Relaxed structures: Ca6SiGeN2

In Ca6SiGeN2, every Ge atom was replaced by Sn, Au or Bi. Each began in the structure of Ca6SiGeN2, and the atoms and the lattice relaxed within its symmetry.

Ca6SiGeN2 (Fm-3m), relaxed in SCAN (VASP):
{"group": "Fm-3m", "cell": {"a": 9.575}, "sites": [["Ca", "24d", 0, 0.25, 0.25], ["Ge", "4b", 0, 0, 0.5], ["N", "8c", 0.25, 0.25, 0.25], ["Si", "4a", 0, 0, 0]]}

Ca6SnSiN2 (Fm-3m), relaxed in PBEsol (our DFT code):
{"group": "Fm-3m", "cell": {"a": 9.586}, "sites": [["Ca", "24d", 0, 0.25, 0.25], ["N", "8c", 0.25, 0.25, 0.25], ["Si", "4a", 0, 0, 0], ["Sn", "4b", 0, 0, 0.5]]}

Ca6SnSiN2 (Fm-3m), relaxed in SCAN (VASP):
{"group": "Fm-3m", "cell": {"a": 9.665}, "sites": [["Ca", "24d", 0, 0.25, 0.25], ["N", "8c", 0.25, 0.25, 0.25], ["Si", "4a", 0, 0, 0], ["Sn", "4b", 0, 0, 0.5]]}

Ca6AuSiN2 (Fm-3m), relaxed in PBEsol (our DFT code):
{"group": "Fm-3m", "cell": {"a": 9.517}, "sites": [["Au", "4b", 0, 0, 0.5], ["Ca", "24d", 0, 0.25, 0.25], ["N", "8c", 0.25, 0.25, 0.25], ["Si", "4a", 0, 0, 0]]}

Ca6AuSiN2 (Fm-3m), relaxed in SCAN (VASP):
{"group": "Fm-3m", "cell": {"a": 9.583}, "sites": [["Au", "4b", 0, 0, 0.5], ["Ca", "24d", 0, 0.25, 0.25], ["N", "8c", 0.25, 0.25, 0.25], ["Si", "4a", 0, 0, 0]]}

Ca6BiSiN2 (Fm-3m), relaxed in PBEsol (our DFT code):
{"group": "Fm-3m", "cell": {"a": 9.583}, "sites": [["Bi", "4b", 0, 0, 0.5], ["Ca", "24d", 0, 0.25, 0.25], ["N", "8c", 0.25, 0.25, 0.25], ["Si", "4a", 0, 0, 0]]}

Ca6BiSiN2 (Fm-3m), relaxed in LDA (VASP):
{"group": "Fm-3m", "cell": {"a": 9.471}, "sites": [["Bi", "4b", 0, 0, 0.5], ["Ca", "24d", 0, 0.25, 0.25], ["N", "8c", 0.25, 0.25, 0.25], ["Si", "4a", 0, 0, 0]]}

Ca6BiSiN2 (Fm-3m), relaxed in SCAN (VASP):
{"group": "Fm-3m", "cell": {"a": 9.663}, "sites": [["Bi", "4b", 0, 0, 0.5], ["Ca", "24d", 0, 0.25, 0.25], ["N", "8c", 0.25, 0.25, 0.25], ["Si", "4a", 0, 0, 0]]}

Ca6AuSiN2 (Fm-3m), held on the lattice of Ca6SiGeN2, relaxed in r2SCAN (our DFT code):
{"group": "Fm-3m", "cell": {"a": 9.575}, "sites": [["Au", "4b", 0, 0, 0.5], ["Ca", "24d", 0, 0.25, 0.25], ["N", "8c", 0.25, 0.25, 0.25], ["Si", "4a", 0, 0, 0]]}

Ca6AuSiN2 (Fm-3m), held on the lattice of Ca6SiGeN2, relaxed in PBEsol (our DFT code):
{"group": "Fm-3m", "cell": {"a": 9.497}, "sites": [["Au", "4b", 0, 0, 0.5], ["Ca", "24d", 0, 0.25, 0.25], ["N", "8c", 0.25, 0.25, 0.25], ["Si", "4a", 0, 0, 0]]}

Ca6AuSiN2 (Fm-3m), held on the lattice of Ca6SiGeN2, relaxed in SCAN (VASP):
{"group": "Fm-3m", "cell": {"a": 9.575}, "sites": [["Au", "4b", 0, 0, 0.5], ["Ca", "24d", 0, 0.25, 0.25], ["N", "8c", 0.25, 0.25, 0.25], ["Si", "4a", 0, 0, 0]]}
